Monoclinic Y2Mo2C3 from first principles

The starting structure is a calculated one, made by putting other elements into a structure from the Materials Project or the Crystallography Open Database and relaxing it with the learned potential PET-OMat.

How was it computed?
We optimised the atoms and lattice with plane-wave r2SCAN in VASP, keeping the symmetry. For comparison we relaxed it with PBEsol (VASP), the machine-learned potential PET-MAD-S 1.6 and BEEF-vdW (VASP).

Computing times, on virtual CPUs of a shared Intel Xeon server
Method | k-points | One run
r2SCAN (VASP) | 11×7×11 | not given
r2SCAN (GPAW) | 11×7×11 | 7.6 min on 8 CPUs
PBEsol (VASP) | 11×7×11 | not given
BEEF-vdW (VASP) | 11×7×11 | not given
TPSS (VASP) | 11×7×11 | not given
PET-MAD-S 1.6 | n/a | under 1 s on 1 CPU
PBEsol+DMFT (w2dynamics) | 10×6×10 | not given
One run is the wall time to compute the 7-atom cell from scratch, at fixed geometry with those k-points, plus any analysis of its bands, orbitals and charges, which differs between methods. DMFT's k-points and times are for primitive cells, which can have fewer atoms, and one run covers its bands and all the iterations of its loop.

The formation energy's elemental references include diamond-cubic C. BEEF-vdW is a GGA with nonlocal correlation for dispersion forces, fitted with surface chemistry in mind. The density of states is a broadened average over interpolated bands, and can be 20% or more from the value at the Fermi level itself.

What does the calculation predict?
Formation energy (eV/atom): r2SCAN gives −0.512, PBEsol gives −0.429, PET-MAD-S 1.6 gives −0.467, BEEF-vdW gives −0.420
Volume per atom (Å³): r2SCAN gives 14.86, PBEsol gives 14.45, PET-MAD-S 1.6 gives 15.05, BEEF-vdW gives 14.87
Bulk modulus (GPa): PET-MAD-S 1.6 gives 117
Density of states at E_F (states/eV per atom): r2SCAN gives 0.28, PBEsol gives 0.30, BEEF-vdW gives 0.32

It has no band gap in r2SCAN. Dynamical mean-field theory (PBEsol+DMFT in w2dynamics; U = 3.2 eV and J = 0.53 eV on Mo d) describes the paramagnet at 600 K. Such results depend on U and J. The paramagnet is a Fermi liquid. It has a mass enhancement of 1.1 and no large unscreened d moment.

What is known of its stability?
At 0 K, PET-MAD-S 1.6 finds no imaginary vibration in a supercell of 14 atoms.

Where are the atoms?
The crystal is monoclinic (C2/m). Its primitive cell in extended XYZ format, in Å:
7
Lattice="0 3.3455 0 -2.209 0 5.2865 5.8795 -1.6727 0.0035" pbc="T T T"
C 0 0 0
C 1.309 0 3.869
C 2.361 1.673 1.421
Y 4.198 0 0.935
Y -0.528 1.673 4.355
Mo 1.134 0 1.719
Mo 2.537 1.673 3.571